Relaxed structures: AuCu

One point defect at a time was put into AuCu: Au-on-Cu antisite; Au vacancy. The perfect cell has 32 atoms. Its lattice was held, and the atoms relaxed.

A neutral Au-on-Cu antisite in AuCu (P4/mmm), 32-atom cell, relaxed in PBE (VASP):
{"group": "I4/mmm", "cell": {"a": 8.083, "c": 14.682}, "sites": [["Au", "2a", 0, 0, 0], ["Au", "16n", 0, 0.2489, 0.3759], ["Au", "16n", 0, 0.2548, 0.1295], ["Cu", "2b", 0, 0, 0.5], ["Cu", "4c", 0, 0.5, 0], ["Cu", "4d", 0, 0.5, 0.25], ["Cu", "4e", 0, 0, 0.2511], ["Cu", "8f", 0.25, 0.25, 0.25], ["Cu", "8h", 0.2495, 0.2495, 0]]}

A neutral Au vacancy in AuCu (P4/mmm), 32-atom cell, relaxed in PBE (VASP):
{"group": "I4/mmm", "cell": {"a": 8.083, "c": 14.682}, "sites": [["Au", "2b", 0, 0, 0.5], ["Au", "4c", 0, 0.5, 0], ["Au", "4d", 0, 0.5, 0.25], ["Au", "4e", 0, 0, 0.2499], ["Au", "8f", 0.25, 0.25, 0.25], ["Au", "8h", 0.2427, 0.2427, 0], ["Cu", "16n", 0, 0.2446, 0.1234], ["Cu", "16n", 0, 0.2496, 0.3764]]}
